Magnetic moments of MnCu4Al5 (Imma)

The starting structure is that of AuCu (Imma), with the Cu on one of its sites replaced by Mn, and Au replaced by Al.

VASP relaxed the atoms and the lattice in PBE, with PBE PAW potentials (Al, Mn_pv, Cu), a 520 eV cutoff, Gaussian smearing of 0.1 eV and 7×7×7 k-points along the computed cell's own vectors. The spins are collinear and spin–orbit coupling is left out, so no moment has an orbital part. An atom's moment is the part within a sphere round it, so the atoms' moments needn't add up to the cell's. In a test, such moments on V to Ni lay typically 0.2 to 0.4 μB from measured ordered moments. In a test, a search of spin orders like the one below ended with antiparallel spins for three in four known antiferromagnets, and with parallel ones for seven in eight ferromagnets.

Computing times, on virtual CPUs of a shared Intel Xeon server
Method | k-points | Work | Runs | Total CPU time
PBE (VASP) | 7×7×7 | 1 cell of 20 atoms, relaxed | 5 | 6.6 h
A total includes any relaxation, mostly from another method's geometry, and further runs for band edges, spin states, other properties or references, whose cells and meshes can differ.

The PBE formation energy is against the pure elements, each relaxed by the same method, and has no fitted corrections. In a test on known compounds, such values lay typically 0.05 eV per atom from measured enthalpies, and over 0.18 in one case of ten. It doesn't show whether the crystal is stable against other compounds.

Property | Method and value
Net spin moment of the 20-atom cell | PBE gives 4.52 μB
Formation energy | PBE gives −0.167 eV/atom
Volume | PBE gives 13.46 Å³ per atom

In PBE the state given has parallel spins, and no gap or one of under 0.1 eV. Its spins started with sizes of 4 μB on Mn. The crystal was first relaxed from a start with parallel spins, and one other pattern of signs was then tried at that geometry. The first state is the one given. The other had antiparallel spins that cancel, and lay 79 meV per atom of Mn above it. An order that wasn't tried may lie lower. The relaxation kept the symmetry of the atoms and their starting spins. Any distortions of under 0.02 Å were then averaged out.

The crystal is orthorhombic (Imma). Its 20-atom cell in POSCAR format:
MnCu4Al5
1.0
-3.4424 0 0
0 3.9284 0
1.7212 -1.9642 -19.9124
Al Mn Cu
10 2 8
Direct
0.7237 0.4737 0.4475
0.3254 0.0754 0.6508
0.6246 0.3746 0.2493
0.3754 0.6254 0.7507
0.5242 0.2742 0.0484
0.4758 0.7258 0.9516
0.6746 0.9246 0.3492
0.4258 0.1758 0.8515
0.5742 0.8242 0.1485
0.2763 0.5263 0.5525
0.975 0.225 0.95
0.025 0.775 0.05
0.7748 0.0248 0.5497
0.8752 0.1252 0.7505
0.8257 0.5757 0.6514
0.075 0.325 0.15
0.2252 0.9752 0.4503
0.1248 0.8748 0.2495
0.1743 0.4243 0.3486
0.925 0.675 0.85

Spin moments in μB, in the same order of atoms:
PBE: 0.00 0.00 −0.01 −0.01 −0.05 −0.05 0.00 −0.02 −0.02 0.00 2.32 2.32 0.01 0.00 0.00 −0.01 0.01 0.00 0.00 −0.01